Relaxed structures: NiCl2

The crystal structure of NiCl2 was changed from R-3m to octahedral (1T) or fluorite. The composition was held, and the atoms and the lattice relaxed within each structure's symmetry.

NiCl2 (P-3m1), spin-polarized, relaxed in rev-vdW-DF2 (VASP):
{"group": "P-3m1", "cell": {"a": 3.451, "c": 5.625}, "sites": [["Cl", "2d", "1/3", "2/3", 0.2327], ["Ni", "1a", 0, 0, 0]]}

NiCl2 (Fm-3m), spin-polarized, unstable to distortion according to a learned potential, relaxed in rev-vdW-DF2 (VASP):
{"group": "Fm-3m", "cell": {"a": 6.042}, "sites": [["Cl", "8c", 0.25, 0.25, 0.25], ["Ni", "4a", 0, 0, 0]]}
